Tetragonal In2GaTe2S from first principles

The starting structure is that of InTe (Pm-3m), with 1/3 of the In replaced by Ga and 1/3 of the Te replaced by S in one ordered arrangement.

The geometry is from r2SCAN+D3(BJ) (VASP, 450 eV cutoff) under symmetry constraints. Values from rev-vdW-DF2 (VASP) follow a separate relaxation.

Computing times, on virtual CPUs of a shared Intel Xeon server
Method | k-points | One run
r2SCAN+D3(BJ) (VASP) | 10×10×3 | 3.7 min on 1 CPU
rev-vdW-DF2 (VASP) | 10×10×3 | 2.3 min on 1 CPU
LAK (VASP) | 10×10×3 | 12 min on 1 CPU
TM (VASP) | 10×10×3 | 6.4 min on 1 CPU
HSE06+D3(BJ) (VASP) | 10×10×4 | 20 min on 16 CPUs
One run is the wall time to compute the 6-atom cell from scratch, at fixed geometry with those k-points, plus any analysis of its bands, orbitals and charges, which differs between methods. HSE06+D3(BJ) (VASP) takes its exact exchange from every second k-point along each axis.

A machine-learned potential finds that this structure, once disturbed, distorts and gains at least 127 meV per atom. The formation energy's elemental references include the S8 molecule. Optical values are for the mean permittivity over polarisations, from direct transitions, broadened by 0.1 eV or more, and lack excitons, local fields and phonons. They have a k-mesh of their own (18×18×6), which can leave them a few per cent off. Free electrons have Gaussian fillings of 0.2 eV here, and an assumed damping of 0.1 eV. In tests on known metals, the reflectance of orange or red light was typically 5 points off, but up to 30 in coloured ones such as copper and gold. In tests on known crystals, the index and extinction at 193 nm were typically 0.1 off, and at times 0.6.

The crystal is tetragonal (P4mm). Its primitive cell in JSON:
{"lattice_angstrom": [[3.6936, 0.0, 0.0], [0.0, 3.6936, 0.0], [0.0, 0.0, 12.534]], "species": ["S", "Ga", "In", "In", "Te", "Te"], "fractional": [[0.5, 0.5, 0.9109], [0.0, 0.0, 0.6402], [0.0, 0.0, 0.8547], [0.0, 0.0, 0.3331], [0.5, 0.5, 0.2088], [0.5, 0.5, 0.5523]]}

Property | r2SCAN+D3(BJ) | rev-vdW-DF2
Formation energy (eV/atom) | −0.194 | −0.154
Volume per atom (Å³) | 28.50 | 28.83
Reflectance at 589 nm (%) | 30.9 | 38.8
Refractive index at 589 nm | 2.70 | 3.37
Extinction coefficient at 193 nm | 2.08 | 1.95

It has no band gap in r2SCAN+D3(BJ). It has none in HSE06+D3(BJ) either.